Relaxed structures: Mo2Co3Al

The crystal structure of Mo2Co3Al was changed from Cmmm to P4/mmm or P63/mmc. The composition was held, and the atoms and the lattice relaxed within each structure's symmetry.

Mo2Co3Al (P4/mmm), relaxed in PBEsol (VASP):
{"group": "P4/mmm", "cell": {"a": 2.662, "c": 10.217}, "sites": [["Al", "1b", 0, 0, 0.5], ["Co", "1c", 0.5, 0.5, 0], ["Co", "2h", 0.5, 0.5, 0.349], ["Mo", "2g", 0, 0, 0.1764]]}

Mo2Co3Al (P63/mmc), relaxed in PBEsol (VASP):
{"group": "P6_3/mmc", "cell": {"a": 4.758, "c": 7.393}, "sites": [["Al", "2a", 0, 0, 0], ["Co", "6h", 0.1744, 0.3488, 0.75], ["Mo", "4f", "1/3", "2/3", 0.0725]]}
